Crystal record: Sr5CoSn3O12 (Cm)

The starting structure is that of Sr5ZnPb3O12 (P31m), with Zn replaced by Co, and Pb replaced by Sn.

Method
VASP relaxed the atoms and the lattice in PBE+U, with PBE PAW potentials (O, Co, Sr_sv, Sn_d), a 520 eV cutoff, Gaussian smearing of 0.05 eV, U = 3.32 eV on Co d and 3×3×7 k-points along the computed cell's own vectors. r2SCAN was run once at that geometry, with no U, from the same starting spins. The spins are collinear and spin–orbit coupling is left out, so no moment has an orbital part. An atom's moment is the part within a sphere round it, so the atoms' moments needn't add up to the cell's. In a test, such moments on V to Ni lay typically 0.2 to 0.4 μB from measured ordered moments.

Computing times, on virtual CPUs of a shared Intel Xeon server
Method | k-points | Work | Runs | Total CPU time
PBE+U (VASP) | 3×3×7 | 1 cell of 21 atoms, relaxed | 10 | 9.2 h
r2SCAN (VASP) | 3×3×7 | 1 cell of 21 atoms, fixed geometry | 1 | 2 h
A total includes any relaxation, mostly from another method's geometry, and further runs for band edges, spin states, other properties or references, whose cells and meshes can differ.

The relaxed crystal lies within 0.1 Å of the higher symmetry Amm2. In a test of crystals so near a higher symmetry, about one in twenty had stopped over 1 meV per atom short of its minimum. The PBE+U formation energy is against the pure elements, each relaxed by the same method but with no U on Co. It includes the fitted corrections of Wang et al. (2021) that the Materials Project uses: −0.687 eV for each O and −1.638 eV for each Co. In a test on known compounds, such values lay typically 0.05 eV per atom from measured enthalpies, and over 0.18 in one case of ten. It doesn't show whether the crystal is stable against other compounds.

Results
Net spin moment of the 21-atom cell: PBE+U gives 3.00 μB, r2SCAN gives 3.00 μB
Formation energy: PBE+U gives −2.582 eV/atom
Volume: PBE+U gives 14.79 Å³ per atom

In PBE+U the state given has parallel spins, and a gap at the computed k-points. Its spins started with sizes of 4 μB on Co. The crystal was relaxed from a start with parallel spins. No other order was tried, so the true one is left open. While the symmetry was kept, the lowest of these states had partly filled d levels and no gap. So it was relaxed again with no symmetry, which lets the d orbitals fill otherwise. That lowered it by 34 meV per atom, and gave the structure and values here. The orders weren't compared again. Any distortions of under 0.02 Å were then averaged out. The crystal started in the space group P31m and ended in Cm. That change may belong to this one state at 0 K, and need not be seen in a sample.

Structure
The crystal is monoclinic (Cm). Its 21-atom cell in extended XYZ format, in Å:
21
Lattice="10.1948 -0.0257 0.0017 -5.1197 8.8675 -0.0033 0.0006 -0.001 3.4409" pbc="T T T"
O 6.015 7.208 1.736
O 0.894 1.617 1.754
O 8.342 0.005 1.756
O 1.79 6.812 0.026
O -1.703 7 0.023
O -0.12 3.899 0.027
O 3.395 1.827 0.028
O 4.978 4.946 0.025
O 6.873 2.025 0.029
O 7.413 4.786 1.752
O 2.318 4.014 1.745
O 0.434 8.838 1.744
Co 5.097 8.798 1.76
Sr -0.01 5.899 1.746
Sr 5.085 2.929 1.748
Sr 8.628 2.682 1.748
Sr 3.515 6.12 1.745
Sr -1.988 8.854 1.743
Sn 6.798 5.851 0.033
Sn 1.683 2.942 0.024
Sn 6.8 -0.016 0.026

Spin moments in μB, in the same order of atoms:
PBE+U: 0.11 0.09 0.09 0.00 0.01 0.00 0.00 0.01 0.00 0.00 0.00 0.00 2.56 0.00 0.00 0.00 0.00 0.00 0.01 0.00 0.00
r2SCAN: 0.14 0.11 0.11 0.00 0.01 0.00 0.00 0.01 0.00 0.00 0.01 0.01 2.52 0.00 0.00 0.00 0.00 0.00 0.01 0.00 0.00